Crystal record: Sc5Fe2In4 (Pbam)

The starting structure is that of Er5Ni2In4 (Pbam), with Ni replaced by Fe, and Er replaced by Sc.

VASP relaxed the atoms and the lattice in PBE, with PBE PAW potentials (Sc_sv, Fe_pv, In_d), a 520 eV cutoff, Gaussian smearing of 0.1 eV and 4×2×8 k-points along the computed cell's own vectors. The spins are collinear and spin–orbit coupling is left out, so no moment has an orbital part. An atom's moment is the part within a sphere round it, so the atoms' moments needn't add up to the cell's. In a test, such moments on V to Ni lay typically 0.2 to 0.4 μB from measured ordered moments. In a test, a search of spin orders like the one below ended with antiparallel spins for three in four known antiferromagnets, and with parallel ones for seven in eight ferromagnets.

Computing times, on virtual CPUs of a shared Intel Xeon server
Method | k-points | Work | Runs | Total CPU time
PBE (VASP) | 4×2×8 | 1 cell of 22 atoms, relaxed | 5 | 21 h
A total includes any relaxation, mostly from another method's geometry, and further runs for band edges, spin states, other properties or references, whose cells and meshes can differ.

The PBE formation energy is against the pure elements, each relaxed by the same method, and has no fitted corrections. In a test on known compounds, such values lay typically 0.05 eV per atom from measured enthalpies, and over 0.18 in one case of ten. It doesn't show whether the crystal is stable against other compounds.

Net spin moment of the 22-atom cell: PBE gives 3.73 μB
Formation energy: PBE gives −0.334 eV/atom
Volume: PBE gives 20.25 Å³ per atom

In PBE the state given has parallel spins, and no gap or one of under 0.1 eV. Its spins started with sizes of 3 μB on Fe. The crystal was first relaxed from a start with parallel spins, and two other patterns of signs were then tried at that geometry. The first state is the one given. The nearest other had antiparallel spins that cancel, and lay 2 meV per atom of Fe above it. So small a difference leaves the true order open. The relaxation kept the symmetry of the atoms and their starting spins. Any distortions of under 0.02 Å were then averaged out.

The crystal is orthorhombic (Pbam). Its 22-atom cell in JSON:
{"lattice_angstrom": [[7.509, 0.0, 0.0], [0.0, 17.3937, 0.0], [0.0, 0.0, 3.4117]], "species": ["Sc", "Sc", "Sc", "Sc", "Sc", "Sc", "Sc", "Sc", "Sc", "Sc", "Fe", "Fe", "Fe", "Fe", "In", "In", "In", "In", "In", "In", "In", "In"], "fractional": [[0.5, 0.5, 0.0], [0.0, 0.0, 0.0], [0.7575, 0.2804, 0.0], [0.2425, 0.7196, 0.0], [0.7425, 0.7804, 0.0], [0.2575, 0.2196, 0.0], [0.6247, 0.0896, 0.0], [0.3753, 0.9104, 0.0], [0.8753, 0.5896, 0.0], [0.1247, 0.4104, 0.0], [0.5411, 0.1962, 0.5], [0.4589, 0.8038, 0.5], [0.9589, 0.6962, 0.5], [0.0411, 0.3038, 0.5], [0.6986, 0.9332, 0.5], [0.3014, 0.0669, 0.5], [0.8014, 0.4332, 0.5], [0.1986, 0.5668, 0.5], [0.5694, 0.6519, 0.5], [0.4306, 0.3481, 0.5], [0.9306, 0.1519, 0.5], [0.0694, 0.8481, 0.5]]}

Spin moments in μB, in the same order of atoms:
PBE: −0.04 −0.04 −0.20 −0.20 −0.20 −0.20 −0.20 −0.20 −0.20 −0.20 1.52 1.52 1.52 1.52 0.00 0.00 0.00 0.00 −0.01 −0.01 −0.01 −0.01